Relaxed structures: Ga2TeSe

One point defect at a time was put into Ga2TeSe: Se vacancy (site 2 of 2); Te vacancy (site 2 of 2); Ga-on-Te antisite (site 2 of 2). The perfect cell has 32 atoms. Its lattice was held, and the atoms relaxed.

A neutral Se vacancy (site 2 of 2) in Ga2TeSe (P3m1), 32-atom cell, relaxed in PBE+D3(BJ) (GPAW):
31
Lattice="7.8735 0 0 -3.9368 6.8187 0 0 0 16.1587" pbc="T T T"
Ga 0.008 2.273 1.434
Ga 3.942 2.274 1.424
Ga -1.963 5.686 1.434
Ga 1.967 5.68 1.48
Se -1.964 3.41 2.532
Se 0.018 0.009 2.553
Se 3.924 0.015 2.563
Se 1.976 3.388 2.563
Se 5.944 1.191 5.498
Se 4.005 4.549 5.498
Se 0.13 4.619 5.659
Ga 3.692 0.383 6.491
Ga 2.179 3.003 6.491
Ga -1.835 3.485 6.615
Ga 3.468 6.546 6.83
Ga 3.921 0.074 8.984
Ga 2.026 3.356 8.984
Ga -1.941 3.423 9.062
Ga 3.911 6.802 9.239
Te 0.076 4.588 10.297
Te 1.957 1.128 10.481
Te 5.856 1.178 10.465
Te 3.95 4.48 10.465
Te -1.953 3.417 13.792
Te 1.97 3.42 13.799
Te 0.011 6.812 13.799
Te 3.926 6.811 13.809
Ga 0.007 2.273 15.142
Ga 3.945 2.276 15.129
Ga -1.963 5.686 15.142
Ga 1.966 5.679 15.176

A neutral Te vacancy (site 2 of 2) in Ga2TeSe (P3m1), 32-atom cell, relaxed in PBE+D3(BJ) (GPAW):
{"group": "P3m1", "cell": {"a": 7.874, "c": 16.159}, "sites": [["Ga", "1a", 0, 0, 0.4179], ["Ga", "1a", 0, 0, 0.5692], ["Ga", "1c", "2/3", "1/3", 0.0827], ["Ga", "1c", "2/3", "1/3", 0.9304], ["Ga", "3d", 0.0097, 0.5048, 0.4148], ["Ga", "3d", 0.0443, 0.5222, 0.5687], ["Ga", "3d", 0.1665, 0.3329, 0.934], ["Ga", "3d", 0.1666, 0.3331, 0.0857], ["Se", "1a", 0, 0, 0.1547], ["Se", "1b", "1/3", "2/3", 0.3381], ["Se", "3d", 0.3337, 0.1668, 0.3498], ["Se", "3d", 0.5011, 0.0022, 0.1534], ["Te", "1a", 0, 0, 0.8506], ["Te", "3d", 0.0035, 0.5017, 0.8495], ["Te", "3d", 0.3383, 0.1692, 0.647]]}

A neutral Ga-on-Te antisite (site 2 of 2) in Ga2TeSe (P3m1), 32-atom cell, relaxed in PBE+D3(BJ) (GPAW):
{"group": "P3m1", "cell": {"a": 7.874, "c": 16.159}, "sites": [["Ga", "1a", 0, 0, 0.6816], ["Ga", "1b", "1/3", "2/3", 0.0808], ["Ga", "1b", "1/3", "2/3", 0.9271], ["Ga", "1c", "2/3", "1/3", 0.4169], ["Ga", "1c", "2/3", "1/3", 0.5688], ["Ga", "3d", 0.1475, 0.2951, 0.5719], ["Ga", "3d", 0.1634, 0.3269, 0.4176], ["Ga", "3d", 0.3323, 0.1661, 0.0823], ["Ga", "3d", 0.3331, 0.1666, 0.93], ["Se", "1a", 0, 0, 0.343], ["Se", "1c", "2/3", "1/3", 0.1503], ["Se", "3d", 0.0005, 0.5003, 0.3497], ["Se", "3d", 0.1671, 0.3342, 0.1508], ["Te", "1c", "2/3", "1/3", 0.8473], ["Te", "3d", 0.0045, 0.5022, 0.6482], ["Te", "3d", 0.1646, 0.3292, 0.8443]]}
